Crystal record: VCrN2 (P4/mmm)

This crystal was built from TiCrN2 (P4/mmm; itself made from TiN by substitution) by replacing Ti by V.

Method
PBEsol: plane-wave DFT (VASP), gave the structure
SevenNet-l3i5: machine-learned potential, relaxed for itself
r2SCAN: meta-GGA DFT (VASP), at the PBEsol geometry

Computing times, on virtual CPUs of a shared server
Method | k-points | One run
PBEsol (VASP) | 12×12×9 | 5.2 min on 1 CPU
r2SCAN (VASP) | 12×12×9 | 5.7 min on 4 CPUs
SevenNet-l3i5 | n/a | under 1 s on 1 CPU
One run is the wall time to compute the 4-atom cell from scratch, at fixed geometry with those k-points, plus any analysis of its bands, orbitals and charges, which differs between methods.

A machine-learned potential finds that this structure, once disturbed, distorts and gains at least 30 meV per atom. The Fermi velocity is from interpolated bands, which at times puts it 10 to 20% too low. The density of states is a broadened average over interpolated bands, and can be 20% or more from the value at the Fermi level itself. Bulk VCrN2 was computed with parallel spins. At its relaxed geometry under PBEsol, one antiparallel start ends about 85 meV per magnetic atom higher, and no other order was tried.

Properties
Property | Method and value
Formation energy (eV/atom) | SevenNet-l3i5 gives −0.745
Spin moment per atom (μB) | r2SCAN gives 0.85
Volume per atom (Å³) | SevenNet-l3i5 gives 8.81
Bulk modulus (GPa) | SevenNet-l3i5 gives 281
Density of states at E_F (states/eV per atom) | r2SCAN gives 0.86
Mean Fermi velocity (10⁵ m/s) | r2SCAN gives 2.7

Stability
At 0 K, SevenNet-l3i5 finds it unstable, with imaginary vibration at the zone centre (down to 169i cm⁻¹).

Structure
data_VCrN2
_symmetry_space_group_name_H-M 'P4/mmm'
_symmetry_Int_Tables_number 123
_cell_length_a 2.886
_cell_length_b 2.886
_cell_length_c 4.067
_cell_angle_alpha 90
_cell_angle_beta 90
_cell_angle_gamma 90
loop_
_atom_site_label
_atom_site_fract_x
_atom_site_fract_y
_atom_site_fract_z
N1 0 0 0.5
N2 0.5 0.5 0
V1 0.5 0.5 0.5
Cr1 0 0 0